Computed properties of BaLaNi2S6 (Fm-3m)

BaLaNi2S6 was built from CaLaCo2O6 (Fm-3m) by replacing Co by Ni, then replacing O by S, then replacing Ca by Ba.

We optimised the atoms and lattice with plane-wave PBEsol in VASP, keeping the symmetry. For comparison we relaxed it with the machine-learned potential PET-OMat-S and r2SCAN (VASP).

Computing times, on virtual CPUs of a shared server
Method | k-points | One run
PBEsol (VASP) | 7×7×7 | 3.2 min on 1 CPU
r2SCAN (VASP) | 7×7×7 | 3.3 min on 8 CPUs
PET-OMat-S | n/a | under 1 s on 1 CPU
One run is the wall time to compute the 10-atom cell from scratch, at fixed geometry with those k-points, plus any analysis of its bands, orbitals and charges, which differs between methods.

A machine-learned potential finds that this structure, once disturbed, distorts and gains at least 67 meV per atom. The density of states is a broadened average over interpolated bands, and can be 20% or more from the value at the Fermi level itself. The properties listed below are for a state with no moment on Ni. The formation energy's elemental references include the S8 molecule.

Formation energy (eV/atom): PBEsol gives −1.016, PET-OMat-S gives −0.928
Volume per atom (Å³): PBEsol gives 18.53, PET-OMat-S gives 19.49, r2SCAN gives 19.38
Bulk modulus (GPa): PET-OMat-S gives 83
Density of states at E_F (states/eV per atom): PBEsol gives 0.68, r2SCAN gives 0.62

It has no band gap in PBEsol, and the states at the Fermi level are mainly S p and Ni d.

At 0 K, PET-OMat-S finds it unstable, with imaginary vibration at the zone centre (down to 127i cm⁻¹).

{"space_group": "Fm-3m (No. 225)", "abc_angstrom": [9.05, 9.05, 9.05], "angles": [90, 90, 90], "sites": [["S", "24d", 0, 0.25, 0.25], ["Ba", "4b", 0, 0, 0.5], ["Ni", "8c", 0.25, 0.25, 0.25], ["La", "4a", 0, 0, 0]]}